Ti5Ni4Al (P4/mmm)

This crystal was derived from Ti5Ru4Al (P4/mmm) by replacing Ru by Ni.

Method
Our DFT code relaxed the cell in r2SCAN, with our DFT code's soft PAW datasets, plane waves to 500 eV, Gaussian smearing of 0.1 eV. A copy was also relaxed with PBEsol (our DFT code) and the machine-learned potential MACE-MPA-0.

Computing times, on virtual CPUs of a shared Intel Xeon server
Method | k-points | One run
r2SCAN (our DFT code) | 10×10×2 | 94 s on 1 CPU
PBEsol (our DFT code) | 10×10×2 | 59 s on 1 CPU
r2SCAN-L (VASP) | 10×10×2 | not given
r2SCAN+rVV10 (our DFT code) | 10×10×2 | 92 s on 2 CPUs
MACE-MPA-0 | n/a | under 1 s on 1 CPU
One run is the wall time to compute the 10-atom cell from scratch, at fixed geometry with those k-points, plus any analysis of its bands, orbitals and charges, which differs between methods.

A machine-learned potential finds that this structure, once disturbed, distorts and gains at least 12 meV per atom. r2SCAN: This metal's shear constants change too much with the k-mesh or smearing to give. The properties listed below are for a state with no moment on Ni. The density of states is a broadened average over interpolated bands, and can be 20% or more from the value at the Fermi level itself.

Properties
Property | r2SCAN | PBEsol | MACE-MPA-0
Formation energy (eV/atom) | −0.352 | −0.370 | −0.357
Volume per atom (Å³) | 13.95 | 13.69 | 14.20
Bulk modulus (GPa) | 152 | 154 | 136
Density of states at E_F (states/eV per atom) | 1.10 | 1.21 | n/a

It has no band gap in r2SCAN, and the states at the Fermi level are mainly Ti d and Ni d.

Stability
At 0 K, MACE-MPA-0 finds it unstable, with imaginary vibration in a supercell of 40 atoms (down to 69i cm⁻¹).

Structure
The crystal is tetragonal (P4/mmm). Its primitive cell in JSON:
{"lattice_angstrom": [[2.9212, 0.0, 0.0], [0.0, 2.9212, 0.0], [0.0, 0.0, 16.3477]], "species": ["Al", "Ti", "Ti", "Ti", "Ti", "Ti", "Ni", "Ni", "Ni", "Ni"], "fractional": [[0.5, 0.5, 0.5], [0.0, 0.0, 0.0], [0.0, 0.0, 0.1894], [0.0, 0.0, 0.8106], [0.0, 0.0, 0.3805], [0.0, 0.0, 0.6195], [0.5, 0.5, 0.1006], [0.5, 0.5, 0.8994], [0.5, 0.5, 0.2769], [0.5, 0.5, 0.7231]]}